Relaxed structures: Sb2Se3

A uniaxial stress strained Sb2Se3 along [001]. Positive strain is tensile. The atoms and the rest of the lattice relaxed, so that the only stress is the imposed one.

Sb2Se3 (Pnma), -3% uniaxial strain along [001], relaxed in PBE+D3(BJ) (VASP):
{"group": "Pnma", "cell": {"a": 11.811, "b": 4.024, "c": 10.973}, "sites": [["Sb", "4c", 0.0176, 0.25, 0.3303], ["Sb", "4c", 0.1523, 0.75, 0.0394], ["Se", "4c", 0.0539, 0.25, 0.8648], ["Se", "4c", 0.1293, 0.75, 0.4475], ["Se", "4c", 0.2164, 0.25, 0.2007]]}

Sb2Se3 (Pnma), -4.5% uniaxial strain along [001], relaxed in PBE+D3(BJ) (VASP):
{"group": "Pnma", "cell": {"a": 11.895, "b": 4.043, "c": 10.804}, "sites": [["Sb", "4c", 0.0177, 0.25, 0.3305], ["Sb", "4c", 0.1526, 0.75, 0.0388], ["Se", "4c", 0.0528, 0.25, 0.8641], ["Se", "4c", 0.1296, 0.75, 0.448], ["Se", "4c", 0.2163, 0.25, 0.2014]]}

Sb2Se3 (Pnma), -4.5% uniaxial strain along [001], other dimensions held, relaxed in PBE+D3(BJ) (VASP):
{"group": "Pnma", "cell": {"a": 11.676, "b": 3.989, "c": 10.804}, "sites": [["Sb", "4c", 0.0137, 0.25, 0.3301], ["Sb", "4c", 0.1559, 0.75, 0.0397], ["Se", "4c", 0.0544, 0.25, 0.8647], ["Se", "4c", 0.1303, 0.75, 0.4472], ["Se", "4c", 0.2187, 0.25, 0.204]]}
